Relaxed structures: LiZn3

In LiZn3, every Zn atom was replaced by Al, Ag, Cd or In. Each began in the structure of LiZn3, and the atoms and the lattice relaxed within its symmetry.

LiZn3 (P63/mmc), relaxed in revPBE (SIESTA):
{"group": "P6_3/mmc", "cell": {"a": 5.481, "c": 4.36}, "sites": [["Li", "2d", "1/3", "2/3", 0.75], ["Zn", "6h", 0.1679, 0.3357, 0.25]]}

LiAl3 (P63/mmc), relaxed in r2SCAN (VASP):
{"group": "P6_3/mmc", "cell": {"a": 5.642, "c": 4.629}, "sites": [["Al", "6h", 0.1661, 0.3322, 0.25], ["Li", "2d", "1/3", "2/3", 0.75]]}

LiAl3 (P63/mmc), relaxed in PBE (GPAW):
{"group": "P6_3/mmc", "cell": {"a": 5.694, "c": 4.679}, "sites": [["Al", "6h", 0.1664, 0.3328, 0.25], ["Li", "2d", "1/3", "2/3", 0.75]]}

LiAl3 (P63/mmc), relaxed in revPBE (SIESTA):
{"group": "P6_3/mmc", "cell": {"a": 5.709, "c": 4.689}, "sites": [["Al", "6h", 0.1663, 0.3325, 0.25], ["Li", "2d", "1/3", "2/3", 0.75]]}

LiAg3 (P63/mmc), relaxed in r2SCAN (VASP):
{"group": "P6_3/mmc", "cell": {"a": 5.719, "c": 4.682}, "sites": [["Ag", "6h", 0.1681, 0.3363, 0.25], ["Li", "2d", "1/3", "2/3", 0.75]]}

LiAg3 (P63/mmc), relaxed in PBE (GPAW):
{"group": "P6_3/mmc", "cell": {"a": 5.775, "c": 4.743}, "sites": [["Ag", "6h", 0.1681, 0.3362, 0.25], ["Li", "2d", "1/3", "2/3", 0.75]]}

LiAg3 (P63/mmc), relaxed in revPBE (SIESTA):
{"group": "P6_3/mmc", "cell": {"a": 5.818, "c": 4.773}, "sites": [["Ag", "6h", 0.1682, 0.3363, 0.25], ["Li", "2d", "1/3", "2/3", 0.75]]}

LiCd3 (P63/mmc), relaxed in r2SCAN (VASP):
{"group": "P6_3/mmc", "cell": {"a": 6.12, "c": 4.835}, "sites": [["Cd", "6h", 0.1697, 0.3394, 0.25], ["Li", "2d", "1/3", "2/3", 0.75]]}

LiCd3 (P63/mmc), relaxed in PBE (GPAW):
{"group": "P6_3/mmc", "cell": {"a": 6.175, "c": 4.871}, "sites": [["Cd", "6h", 0.1699, 0.3398, 0.25], ["Li", "2d", "1/3", "2/3", 0.75]]}

LiCd3 (P63/mmc), relaxed in revPBE (SIESTA):
{"group": "P6_3/mmc", "cell": {"a": 6.191, "c": 4.857}, "sites": [["Cd", "6h", 0.1701, 0.3402, 0.25], ["Li", "2d", "1/3", "2/3", 0.75]]}

LiIn3 (P63/mmc), relaxed in r2SCAN (VASP):
{"group": "P6_3/mmc", "cell": {"a": 6.455, "c": 5.133}, "sites": [["In", "6h", 0.1685, 0.337, 0.25], ["Li", "2d", "1/3", "2/3", 0.75]]}

LiIn3 (P63/mmc), relaxed in PBE (GPAW):
{"group": "P6_3/mmc", "cell": {"a": 6.525, "c": 5.177}, "sites": [["In", "6h", 0.1687, 0.3375, 0.25], ["Li", "2d", "1/3", "2/3", 0.75]]}

LiIn3 (P63/mmc), relaxed in revPBE (SIESTA):
{"group": "P6_3/mmc", "cell": {"a": 6.655, "c": 5.28}, "sites": [["In", "6h", 0.1689, 0.3378, 0.25], ["Li", "2d", "1/3", "2/3", 0.75]]}

LiAl3 (P63/mmc), held on the lattice of LiZn3, relaxed in r2SCAN (VASP):
{"group": "P6_3/mmc", "cell": {"a": 5.434, "c": 4.311}, "sites": [["Al", "6h", 0.1679, 0.3359, 0.25], ["Li", "2d", "1/3", "2/3", 0.75]]}

LiAl3 (P63/mmc), held on the lattice of LiZn3, relaxed in PBE (GPAW):
{"group": "P6_3/mmc", "cell": {"a": 5.516, "c": 4.373}, "sites": [["Al", "6h", 0.1679, 0.3358, 0.25], ["Li", "2d", "1/3", "2/3", 0.75]]}

LiAl3 (P63/mmc), held on the lattice of LiZn3, relaxed in revPBE (SIESTA):
{"group": "P6_3/mmc", "cell": {"a": 5.481, "c": 4.36}, "sites": [["Al", "6h", 0.1678, 0.3356, 0.25], ["Li", "2d", "1/3", "2/3", 0.75]]}
